MgCdZn4Te6 (Pmm2)

The starting structure is that of ZnTe (F-43m), with 1/6 of the Zn replaced by Mg and 1/6 of the Zn replaced by Cd in one ordered arrangement.

We optimised the atoms and lattice with plane-wave r2SCAN in our DFT code, keeping the symmetry. We then ran the hybrid HSE06 (VASP) on the result.

Computing times, on virtual CPUs of a shared AMD EPYC server
Method | k-points | One run
r2SCAN (our DFT code) | 6×6×2 | 2.8 min on 1 CPU
HSE06 (VASP) | 4×4×1 | not given
DD-RSH-CAM (our DFT code) | 4×4×1 | 82 s on 2 CPUs
One run is the wall time to compute the 12-atom cell from scratch, at fixed geometry with those k-points, plus any analysis of its bands, orbitals and charges, which differs between methods. One run of DD-RSH-CAM (our DFT code) leaves out the run for its permittivity.

Spin-orbit coupling is left out of the properties listed below, though the crystal holds Te. For the thermal conductivity, force constants were fitted to randomly displaced supercells, with k-meshes of their own, for the phonons' Boltzmann equation with three-phonon, four-phonon and isotope scattering. The crystal is perfect, ordered and at its 0 K volume, and conduction and scattering by electrons are left out. With r2SCAN or PBEsol, half of about 90 measured crystals came within a fifth and nine in ten within a factor of 2, not counting the softest and most anharmonic, for which no value is given. A random alloy can conduct several times less than an ordered one, and tens of times less if its masses differ widely. A learned potential lacks long-range dipole forces, and is typically 10 to 25% from DFT.

The crystal is orthorhombic (Pmm2). Its primitive cell in extended XYZ format, in Å:
12
Lattice="4.4034 0 0 0 4.4035 0 0 0 18.8593" pbc="T T T"
Mg 2.202 2.202 0.083
Zn 0 0 3.277
Zn 2.202 2.202 6.27
Zn 0 0 9.265
Zn 0 0 15.747
Cd 2.202 2.202 12.506
Te 0 2.202 4.774
Te 2.202 0 7.767
Te 0 2.202 10.753
Te 2.202 0 14.257
Te 0 2.202 17.249
Te 2.202 0 1.776

Band gap (eV): r2SCAN gives 1.70, HSE06 gives 2.11
Formation energy (eV/atom): r2SCAN gives −0.634
Volume per atom (Å³): r2SCAN gives 30.47
Mean lattice thermal conductivity at 300 K (W/(m K)): r2SCAN gives 7.13

In r2SCAN the gap is direct; the valence edge is mainly Te p; the conduction edge is mainly Zn s and Te s. Local-orbital PBEsol in the program GPAW disagrees on the band gap, giving 1.10 eV. PBEsol in our DFT code disagrees on the formation energy, giving −0.456 eV/atom.

At 0 K, r2SCAN finds no imaginary vibration at the zone centre.